Relaxed structures: CaCNSb

Hydrostatic pressure was applied to CaCNSb. The atoms and the lattice relaxed at each pressure.

CaCNSb (R3m), at 0.5 GPa, relaxed in PBEsol:
{"group": "R3m", "cell": {"a": 4.189, "c": 17.482}, "sites": [["C", "3a", 0, 0, 0.5245], ["Ca", "3a", 0, 0, 0.9683], ["N", "3a", 0, 0, 0.5948], ["Sb", "3a", 0, 0, 0.4124]]}

CaCNSb (R3m), at 1 GPa, relaxed in PBEsol:
{"group": "R3m", "cell": {"a": 4.156, "c": 17.463}, "sites": [["C", "3a", 0, 0, 0.4754], ["Ca", "3a", 0, 0, 0.0325], ["N", "3a", 0, 0, 0.4049], ["Sb", "3a", 0, 0, 0.5873]]}

CaCNSb (R3m), at 1.5 GPa, relaxed in PBEsol:
{"group": "R3m", "cell": {"a": 4.129, "c": 17.441}, "sites": [["C", "3a", 0, 0, 0.5248], ["Ca", "3a", 0, 0, 0.9668], ["N", "3a", 0, 0, 0.5955], ["Sb", "3a", 0, 0, 0.413]]}
